Relaxed structures: HfSe2

In strained HfSe2, one Se atom in 18 was replaced by N or P. All runs used one cell of 27 atoms, in which the atoms and the lattice normal to the strained plane relaxed.

N substituting for Se in HfSe2 (P-3m1), under -1.5% of biaxial strain in the (0001) plane, 1 in 18, relaxed in PBE+D3(BJ) (VASP):
{"group": "R3m", "cell": {"a": 10.98, "c": 18.308}, "sites": [["Hf", "9b", 0.1006, 0.2013, 0.2167], ["Hf", "9b", 0.1098, 0.5549, 0.5532], ["Hf", "9b", 0.1104, 0.2209, 0.5559], ["N", "3a", 0, 0, 0.1783], ["Se", "3a", 0, 0, 0.4662], ["Se", "3a", 0, 0, 0.7989], ["Se", "9b", 0.2195, 0.4389, 0.9775], ["Se", "9b", 0.2199, 0.4397, 0.3074], ["Se", "9b", 0.2213, 0.1106, 0.9754], ["Se", "18c", 0.0006, 0.3318, 0.1331]]}

P substituting for Se in HfSe2 (P-3m1), under -1.5% of biaxial strain in the (0001) plane, 1 in 18, relaxed in PBE+D3(BJ) (VASP):
{"group": "R3m", "cell": {"a": 10.98, "c": 18.231}, "sites": [["Hf", "9b", 0.1076, 0.2152, 0.2194], ["Hf", "9b", 0.1105, 0.5552, 0.5556], ["Hf", "9b", 0.1111, 0.2222, 0.5564], ["P", "3a", 0, 0, 0.1384], ["Se", "3a", 0, 0, 0.4678], ["Se", "3a", 0, 0, 0.8007], ["Se", "9b", 0.2211, 0.4421, 0.31], ["Se", "9b", 0.2214, 0.1107, 0.9779], ["Se", "9b", 0.2216, 0.4431, 0.9775], ["Se", "18c", 0.001, 0.3339, 0.4671]]}
